Relaxed structures: ScCo6Ge6

In ScCo6Ge6, every Sc atom was replaced by Mg, Y, Dy or Lu. Each began in the structure of ScCo6Ge6, and the atoms and the lattice relaxed within its symmetry.

ScCo6Ge6 (P6/mmm), relaxed in LDA (Quantum ESPRESSO):
{"group": "P6/mmm", "cell": {"a": 4.932, "c": 7.603}, "sites": [["Co", "6i", 0, 0.5, 0.2504], ["Ge", "2c", "1/3", "2/3", 0], ["Ge", "2d", "1/3", "2/3", 0.5], ["Ge", "2e", 0, 0, 0.1611], ["Sc", "1b", 0, 0, 0.5]]}

ScCo6Ge6 (P6/mmm), relaxed in PBEsol (CP2K):
{"group": "P6/mmm", "cell": {"a": 5.004, "c": 7.738}, "sites": [["Co", "6i", 0, 0.5, 0.2512], ["Ge", "2c", "1/3", "2/3", 0], ["Ge", "2d", "1/3", "2/3", 0.5], ["Ge", "2e", 0, 0, 0.1616], ["Sc", "1b", 0, 0, 0.5]]}

MgCo6Ge6 (P6/mmm), unstable to distortion according to a learned potential, relaxed in PBE (VASP):
{"group": "P6/mmm", "cell": {"a": 5.066, "c": 7.713}, "sites": [["Co", "6i", 0, 0.5, 0.2501], ["Ge", "2c", "1/3", "2/3", 0], ["Ge", "2d", "1/3", "2/3", 0.5], ["Ge", "2e", 0, 0, 0.1626], ["Mg", "1b", 0, 0, 0.5]]}

MgCo6Ge6 (P6/mmm), unstable to distortion according to a learned potential, relaxed in PBEsol (CP2K):
{"group": "P6/mmm", "cell": {"a": 5.033, "c": 7.689}, "sites": [["Co", "6i", 0, 0.5, 0.2496], ["Ge", "2c", "1/3", "2/3", 0], ["Ge", "2d", "1/3", "2/3", 0.5], ["Ge", "2e", 0, 0, 0.163], ["Mg", "1b", 0, 0, 0.5]]}

YCo6Ge6 (P6/mmm), relaxed in LDA (Quantum ESPRESSO):
{"group": "P6/mmm", "cell": {"a": 4.979, "c": 7.678}, "sites": [["Co", "6i", 0, 0.5, 0.2485], ["Ge", "2c", "1/3", "2/3", 0], ["Ge", "2d", "1/3", "2/3", 0.5], ["Ge", "2e", 0, 0, 0.1557], ["Y", "1b", 0, 0, 0.5]]}

YCo6Ge6 (P6/mmm), relaxed in r2SCAN (VASP):
{"group": "P6/mmm", "cell": {"a": 5.057, "c": 7.766}, "sites": [["Co", "6i", 0, 0.5, 0.2483], ["Ge", "2c", "1/3", "2/3", 0], ["Ge", "2d", "1/3", "2/3", 0.5], ["Ge", "2e", 0, 0, 0.1548], ["Y", "1b", 0, 0, 0.5]]}

YCo6Ge6 (P6/mmm), relaxed in PBEsol (CP2K):
{"group": "P6/mmm", "cell": {"a": 5.055, "c": 7.81}, "sites": [["Co", "6i", 0, 0.5, 0.2493], ["Ge", "2c", "1/3", "2/3", 0], ["Ge", "2d", "1/3", "2/3", 0.5], ["Ge", "2e", 0, 0, 0.1561], ["Y", "1b", 0, 0, 0.5]]}

LuCo6Ge6 (P6/mmm), unstable to distortion according to a learned potential, relaxed in PBE (VASP):
{"group": "P6/mmm", "cell": {"a": 5.078, "c": 7.826}, "sites": [["Co", "6i", 0, 0.5, 0.2495], ["Ge", "2c", "1/3", "2/3", 0], ["Ge", "2d", "1/3", "2/3", 0.5], ["Ge", "2e", 0, 0, 0.1565], ["Lu", "1b", 0, 0, 0.5]]}

LuCo6Ge6 (P6/mmm), unstable to distortion according to a learned potential, relaxed in r2SCAN (VASP):
{"group": "P6/mmm", "cell": {"a": 5.033, "c": 7.737}, "sites": [["Co", "6i", 0, 0.5, 0.2492], ["Ge", "2c", "1/3", "2/3", 0], ["Ge", "2d", "1/3", "2/3", 0.5], ["Ge", "2e", 0, 0, 0.1564], ["Lu", "1b", 0, 0, 0.5]]}

LuCo6Ge6 (P6/mmm), unstable to distortion according to a learned potential, relaxed in PBEsol (CP2K):
{"group": "P6/mmm", "cell": {"a": 5.028, "c": 7.78}, "sites": [["Co", "6i", 0, 0.5, 0.2505], ["Ge", "2c", "1/3", "2/3", 0], ["Ge", "2d", "1/3", "2/3", 0.5], ["Ge", "2e", 0, 0, 0.1579], ["Lu", "1b", 0, 0, 0.5]]}

YCo6Ge6 (P6/mmm), held on the lattice of ScCo6Ge6, relaxed in PBE (VASP):
{"group": "P6/mmm", "cell": {"a": 5.051, "c": 7.775}, "sites": [["Co", "6i", 0, 0.5, 0.2489], ["Ge", "2c", "1/3", "2/3", 0], ["Ge", "2d", "1/3", "2/3", 0.5], ["Ge", "2e", 0, 0, 0.1551], ["Y", "1b", 0, 0, 0.5]]}

YCo6Ge6 (P6/mmm), held on the lattice of ScCo6Ge6, relaxed in r2SCAN (VASP):
{"group": "P6/mmm", "cell": {"a": 5.006, "c": 7.689}, "sites": [["Co", "6i", 0, 0.5, 0.2485], ["Ge", "2c", "1/3", "2/3", 0], ["Ge", "2d", "1/3", "2/3", 0.5], ["Ge", "2e", 0, 0, 0.1548], ["Y", "1b", 0, 0, 0.5]]}

YCo6Ge6 (P6/mmm), held on the lattice of ScCo6Ge6, relaxed in PBEsol (CP2K):
{"group": "P6/mmm", "cell": {"a": 5.004, "c": 7.737}, "sites": [["Co", "6i", 0, 0.5, 0.2495], ["Ge", "2c", "1/3", "2/3", 0], ["Ge", "2d", "1/3", "2/3", 0.5], ["Ge", "2e", 0, 0, 0.156], ["Y", "1b", 0, 0, 0.5]]}
